Relaxed structures: MoN

In MoN, every Mo atom was replaced by Ti or W. Each began in the structure of MoN, and the atoms and the lattice relaxed within its symmetry.

TiN (P63/mmc), held on the lattice of MoN, spin-polarized, relaxed in PBEsol (VASP):
{"group": "P6_3/mmc", "cell": {"a": 2.833, "c": 11.312}, "sites": [["N", "4f", "1/3", "2/3", 0.1226], ["Ti", "2a", 0, 0, 0], ["Ti", "2b", 0, 0, 0.25]]}
